Relaxed structures: RbBrF2

Biaxial strain was applied to RbBrF2 in the (0001) plane. Positive strain is tensile. Indices refer to the conventional cell of the ordered crystal (P63/mmc). The atoms and the rest of the lattice relaxed, so that the only stress is the imposed one.

RbBrF2 (P63/mmc), relaxed in revTPSS (VASP):
{"group": "P6_3/mmc", "cell": {"a": 4.599, "c": 12.292}, "sites": [["Br", "2c", "1/3", "2/3", 0.25], ["F", "4f", "1/3", "2/3", 0.0876], ["Rb", "2a", 0, 0, 0]]}

RbBrF2 (P63/mmc), relaxed in HISS (our DFT code):
{"group": "P6_3/mmc", "cell": {"a": 4.54, "c": 12.289}, "sites": [["Br", "2c", "1/3", "2/3", 0.25], ["F", "4f", "1/3", "2/3", 0.0916], ["Rb", "2a", 0, 0, 0]]}

RbBrF2 (P63/mmc), relaxed in AM05 (SIESTA):
{"group": "P6_3/mmc", "cell": {"a": 4.585, "c": 12.228}, "sites": [["Br", "2c", "1/3", "2/3", 0.25], ["F", "4f", "1/3", "2/3", 0.0861], ["Rb", "2a", 0, 0, 0]]}

RbBrF2 (P63/mmc), -2% biaxial strain in the (0001) plane, relaxed in HSE06 (our DFT code):
{"group": "P6_3/mmc", "cell": {"a": 4.5, "c": 12.484}, "sites": [["Br", "2c", "1/3", "2/3", 0.25], ["F", "4f", "1/3", "2/3", 0.0929], ["Rb", "2a", 0, 0, 0]]}

RbBrF2 (P63/mmc), -2% biaxial strain in the (0001) plane, relaxed in PBEsol (Quantum ESPRESSO):
{"group": "P6_3/mmc", "cell": {"a": 4.462, "c": 12.244}, "sites": [["Br", "2c", "1/3", "2/3", 0.25], ["F", "4f", "1/3", "2/3", 0.0885], ["Rb", "2a", 0, 0, 0]]}

RbBrF2 (P63/mmc), -2% biaxial strain in the (0001) plane, relaxed in r2SCAN (our DFT code):
{"group": "P6_3/mmc", "cell": {"a": 4.517, "c": 12.063}, "sites": [["Br", "2c", "1/3", "2/3", 0.25], ["F", "4f", "1/3", "2/3", 0.086], ["Rb", "2a", 0, 0, 0]]}

RbBrF2 (P63/mmc), -2% biaxial strain in the (0001) plane, relaxed in LDA (our DFT code):
{"group": "P6_3/mmc", "cell": {"a": 4.331, "c": 11.916}, "sites": [["Br", "2c", "1/3", "2/3", 0.25], ["F", "4f", "1/3", "2/3", 0.0856], ["Rb", "2a", 0, 0, 0]]}

RbBrF2 (P63/mmc), -2% biaxial strain in the (0001) plane, relaxed in revTPSS (VASP):
{"group": "P6_3/mmc", "cell": {"a": 4.508, "c": 12.54}, "sites": [["Br", "2c", "1/3", "2/3", 0.25], ["F", "4f", "1/3", "2/3", 0.0907], ["Rb", "2a", 0, 0, 0]]}

RbBrF2 (P63/mmc), -2% biaxial strain in the (0001) plane, relaxed in HISS (our DFT code):
{"group": "P6_3/mmc", "cell": {"a": 4.45, "c": 12.526}, "sites": [["Br", "2c", "1/3", "2/3", 0.25], ["F", "4f", "1/3", "2/3", 0.0944], ["Rb", "2a", 0, 0, 0]]}

RbBrF2 (P63/mmc), -2% biaxial strain in the (0001) plane, relaxed in AM05 (SIESTA):
{"group": "P6_3/mmc", "cell": {"a": 4.494, "c": 12.5}, "sites": [["Br", "2c", "1/3", "2/3", 0.25], ["F", "4f", "1/3", "2/3", 0.0896], ["Rb", "2a", 0, 0, 0]]}

RbBrF2 (P63/mmc), -1% biaxial strain in the (0001) plane, relaxed in HSE06 (our DFT code):
{"group": "P6_3/mmc", "cell": {"a": 4.546, "c": 12.362}, "sites": [["Br", "2c", "1/3", "2/3", 0.25], ["F", "4f", "1/3", "2/3", 0.0914], ["Rb", "2a", 0, 0, 0]]}

RbBrF2 (P63/mmc), -1% biaxial strain in the (0001) plane, relaxed in PBEsol (Quantum ESPRESSO):
{"group": "P6_3/mmc", "cell": {"a": 4.508, "c": 12.108}, "sites": [["Br", "2c", "1/3", "2/3", 0.25], ["F", "4f", "1/3", "2/3", 0.0868], ["Rb", "2a", 0, 0, 0]]}

RbBrF2 (P63/mmc), -1% biaxial strain in the (0001) plane, relaxed in r2SCAN (our DFT code):
{"group": "P6_3/mmc", "cell": {"a": 4.563, "c": 11.907}, "sites": [["Br", "2c", "1/3", "2/3", 0.25], ["F", "4f", "1/3", "2/3", 0.0839], ["Rb", "2a", 0, 0, 0]]}

RbBrF2 (P63/mmc), -1% biaxial strain in the (0001) plane, relaxed in LDA (our DFT code):
{"group": "P6_3/mmc", "cell": {"a": 4.376, "c": 11.746}, "sites": [["Br", "2c", "1/3", "2/3", 0.25], ["F", "4f", "1/3", "2/3", 0.0833], ["Rb", "2a", 0, 0, 0]]}

RbBrF2 (P63/mmc), -1% biaxial strain in the (0001) plane, relaxed in revTPSS (VASP):
{"group": "P6_3/mmc", "cell": {"a": 4.554, "c": 12.41}, "sites": [["Br", "2c", "1/3", "2/3", 0.25], ["F", "4f", "1/3", "2/3", 0.0891], ["Rb", "2a", 0, 0, 0]]}

RbBrF2 (P63/mmc), -1% biaxial strain in the (0001) plane, relaxed in HISS (our DFT code):
{"group": "P6_3/mmc", "cell": {"a": 4.495, "c": 12.406}, "sites": [["Br", "2c", "1/3", "2/3", 0.25], ["F", "4f", "1/3", "2/3", 0.093], ["Rb", "2a", 0, 0, 0]]}

RbBrF2 (P63/mmc), -1% biaxial strain in the (0001) plane, relaxed in AM05 (SIESTA):
{"group": "P6_3/mmc", "cell": {"a": 4.54, "c": 12.368}, "sites": [["Br", "2c", "1/3", "2/3", 0.25], ["F", "4f", "1/3", "2/3", 0.0879], ["Rb", "2a", 0, 0, 0]]}

RbBrF2 (P63/mmc), +1% biaxial strain in the (0001) plane, relaxed in HSE06 (our DFT code):
{"group": "P6_3/mmc", "cell": {"a": 4.638, "c": 12.126}, "sites": [["Br", "2c", "1/3", "2/3", 0.25], ["F", "4f", "1/3", "2/3", 0.0884], ["Rb", "2a", 0, 0, 0]]}

RbBrF2 (P63/mmc), +1% biaxial strain in the (0001) plane, relaxed in PBEsol (Quantum ESPRESSO):
{"group": "P6_3/mmc", "cell": {"a": 4.599, "c": 11.84}, "sites": [["Br", "2c", "1/3", "2/3", 0.25], ["F", "4f", "1/3", "2/3", 0.0832], ["Rb", "2a", 0, 0, 0]]}

RbBrF2 (P63/mmc), +1% biaxial strain in the (0001) plane, relaxed in r2SCAN (our DFT code):
{"group": "P6_3/mmc", "cell": {"a": 4.655, "c": 11.593}, "sites": [["Br", "2c", "1/3", "2/3", 0.25], ["F", "4f", "1/3", "2/3", 0.0796], ["Rb", "2a", 0, 0, 0]]}

RbBrF2 (P63/mmc), +1% biaxial strain in the (0001) plane, relaxed in LDA (our DFT code):
{"group": "P6_3/mmc", "cell": {"a": 4.464, "c": 11.393}, "sites": [["Br", "2c", "1/3", "2/3", 0.25], ["F", "4f", "1/3", "2/3", 0.0783], ["Rb", "2a", 0, 0, 0]]}

RbBrF2 (P63/mmc), +1% biaxial strain in the (0001) plane, relaxed in revTPSS (VASP):
{"group": "P6_3/mmc", "cell": {"a": 4.646, "c": 12.158}, "sites": [["Br", "2c", "1/3", "2/3", 0.25], ["F", "4f", "1/3", "2/3", 0.0859], ["Rb", "2a", 0, 0, 0]]}

RbBrF2 (P63/mmc), +1% biaxial strain in the (0001) plane, relaxed in HISS (our DFT code):
{"group": "P6_3/mmc", "cell": {"a": 4.586, "c": 12.168}, "sites": [["Br", "2c", "1/3", "2/3", 0.25], ["F", "4f", "1/3", "2/3", 0.0901], ["Rb", "2a", 0, 0, 0]]}

RbBrF2 (P63/mmc), +1% biaxial strain in the (0001) plane, relaxed in AM05 (SIESTA):
{"group": "P6_3/mmc", "cell": {"a": 4.632, "c": 12.113}, "sites": [["Br", "2c", "1/3", "2/3", 0.25], ["F", "4f", "1/3", "2/3", 0.0846], ["Rb", "2a", 0, 0, 0]]}

RbBrF2 (P63/mmc), +2% biaxial strain in the (0001) plane, relaxed in HSE06 (our DFT code):
{"group": "P6_3/mmc", "cell": {"a": 4.684, "c": 12.008}, "sites": [["Br", "2c", "1/3", "2/3", 0.25], ["F", "4f", "1/3", "2/3", 0.0869], ["Rb", "2a", 0, 0, 0]]}

RbBrF2 (P63/mmc), +2% biaxial strain in the (0001) plane, relaxed in PBEsol (Quantum ESPRESSO):
{"group": "P6_3/mmc", "cell": {"a": 4.645, "c": 11.707}, "sites": [["Br", "2c", "1/3", "2/3", 0.25], ["F", "4f", "1/3", "2/3", 0.0813], ["Rb", "2a", 0, 0, 0]]}

RbBrF2 (P63/mmc), +2% biaxial strain in the (0001) plane, relaxed in r2SCAN (our DFT code):
{"group": "P6_3/mmc", "cell": {"a": 4.701, "c": 11.436}, "sites": [["Br", "2c", "1/3", "2/3", 0.25], ["F", "4f", "1/3", "2/3", 0.0773], ["Rb", "2a", 0, 0, 0]]}

RbBrF2 (P63/mmc), +2% biaxial strain in the (0001) plane, relaxed in LDA (our DFT code):
{"group": "P6_3/mmc", "cell": {"a": 4.508, "c": 11.21}, "sites": [["Br", "2c", "1/3", "2/3", 0.25], ["F", "4f", "1/3", "2/3", 0.0756], ["Rb", "2a", 0, 0, 0]]}

RbBrF2 (P63/mmc), +2% biaxial strain in the (0001) plane, relaxed in revTPSS (VASP):
{"group": "P6_3/mmc", "cell": {"a": 4.692, "c": 12.037}, "sites": [["Br", "2c", "1/3", "2/3", 0.25], ["F", "4f", "1/3", "2/3", 0.0843], ["Rb", "2a", 0, 0, 0]]}

RbBrF2 (P63/mmc), +2% biaxial strain in the (0001) plane, relaxed in HISS (our DFT code):
{"group": "P6_3/mmc", "cell": {"a": 4.632, "c": 12.051}, "sites": [["Br", "2c", "1/3", "2/3", 0.25], ["F", "4f", "1/3", "2/3", 0.0886], ["Rb", "2a", 0, 0, 0]]}

RbBrF2 (P63/mmc), +2% biaxial strain in the (0001) plane, relaxed in AM05 (SIESTA):
{"group": "P6_3/mmc", "cell": {"a": 4.677, "c": 12.019}, "sites": [["Br", "2c", "1/3", "2/3", 0.25], ["F", "4f", "1/3", "2/3", 0.0833], ["Rb", "2a", 0, 0, 0]]}

RbBrF2 (P63/mmc), +2% biaxial strain in the (0001) plane, other dimensions held, relaxed in HSE06 (our DFT code):
{"group": "P6_3/mmc", "cell": {"a": 4.684, "c": 12.245}, "sites": [["Br", "2c", "1/3", "2/3", 0.25], ["F", "4f", "1/3", "2/3", 0.0898], ["Rb", "2a", 0, 0, 0]]}

RbBrF2 (P63/mmc), +2% biaxial strain in the (0001) plane, other dimensions held, relaxed in PBEsol (Quantum ESPRESSO):
{"group": "P6_3/mmc", "cell": {"a": 4.645, "c": 11.973}, "sites": [["Br", "2c", "1/3", "2/3", 0.25], ["F", "4f", "1/3", "2/3", 0.0847], ["Rb", "2a", 0, 0, 0]]}

RbBrF2 (P63/mmc), +2% biaxial strain in the (0001) plane, other dimensions held, relaxed in r2SCAN (our DFT code):
{"group": "P6_3/mmc", "cell": {"a": 4.701, "c": 11.751}, "sites": [["Br", "2c", "1/3", "2/3", 0.25], ["F", "4f", "1/3", "2/3", 0.0815], ["Rb", "2a", 0, 0, 0]]}

RbBrF2 (P63/mmc), +2% biaxial strain in the (0001) plane, other dimensions held, relaxed in LDA (our DFT code):
{"group": "P6_3/mmc", "cell": {"a": 4.508, "c": 11.572}, "sites": [["Br", "2c", "1/3", "2/3", 0.25], ["F", "4f", "1/3", "2/3", 0.0806], ["Rb", "2a", 0, 0, 0]]}

RbBrF2 (P63/mmc), +2% biaxial strain in the (0001) plane, other dimensions held, relaxed in revTPSS (VASP):
{"group": "P6_3/mmc", "cell": {"a": 4.692, "c": 12.287}, "sites": [["Br", "2c", "1/3", "2/3", 0.25], ["F", "4f", "1/3", "2/3", 0.0873], ["Rb", "2a", 0, 0, 0]]}

RbBrF2 (P63/mmc), +2% biaxial strain in the (0001) plane, other dimensions held, relaxed in HISS (our DFT code):
{"group": "P6_3/mmc", "cell": {"a": 4.632, "c": 12.289}, "sites": [["Br", "2c", "1/3", "2/3", 0.25], ["F", "4f", "1/3", "2/3", 0.0914], ["Rb", "2a", 0, 0, 0]]}

RbBrF2 (P63/mmc), +2% biaxial strain in the (0001) plane, other dimensions held, relaxed in AM05 (SIESTA):
{"group": "P6_3/mmc", "cell": {"a": 4.677, "c": 12.228}, "sites": [["Br", "2c", "1/3", "2/3", 0.25], ["F", "4f", "1/3", "2/3", 0.0859], ["Rb", "2a", 0, 0, 0]]}
